Computed properties of SrNS4 (P-1)

This crystal was derived from SrPS4 (P-1) by replacing P by N.

VASP relaxed the cell in PBEsol, with PBE PAW potentials (N, S, Sr_sv), a 520 eV cutoff, Gaussian smearing of 0.1 eV. That geometry also served for the hybrid HSE06 (VASP) and r2SCAN (GPAW).

Computing times, on virtual CPUs of a shared Intel Xeon server
Method | k-points | One run
PBEsol (VASP) | 5×5×4 | not given
r2SCAN (GPAW) | 5×5×4 | 9.9 min on 8 CPUs
HSE06 (VASP) | 3×3×2 | not given
One run is the wall time to compute the 12-atom cell from scratch, at fixed geometry with those k-points, plus any analysis of its bands, orbitals and charges, which differs between methods. Semilocal runs correct the energies, forces and stresses of HSE06 (VASP) for a coarse k-mesh, and a single run's time leaves them out.

An atom moved by 1.1 Å as the cell relaxed, so its bonds may not be those that it was built with. The cell's proportions changed by 59% as it relaxed. The formation energy's elemental references include the S8 molecule. The HSE06 k-mesh is coarse, which can put its gap about 0.05 eV off.

data_SrNS4
_symmetry_space_group_name_H-M 'P-1'
_symmetry_Int_Tables_number 2
_cell_length_a 5.425
_cell_length_b 5.689
_cell_length_c 8.226
_cell_angle_alpha 78.04
_cell_angle_beta 78.35
_cell_angle_gamma 86.33
loop_
_atom_site_label
_atom_site_fract_x
_atom_site_fract_y
_atom_site_fract_z
N1 0.1994 0.2809 0.6939
S1 0.0481 0.3285 0.8871
S2 0.7936 0.0091 0.3517
S3 0.2033 0.5086 0.5296
S4 0.3245 0.7365 0.1108
Sr1 0.3124 0.2036 0.243

Property | Method and value
Band gap (eV) | PBEsol gives 0.44, HSE06 gives 1.32, r2SCAN gives 0.65
Formation energy (eV/atom) | PBEsol gives −0.486
Volume per atom (Å³) | PBEsol gives 20.27

In PBEsol the gap is nearly direct; the valence edge is mainly S p; the conduction edge is mainly S p. Local-orbital WC in the program SIESTA disagrees on the formation energy, giving −0.618 eV/atom. The machine-learned potential MACE-MPA-0 has no result, as it relaxes the crystal to another structure.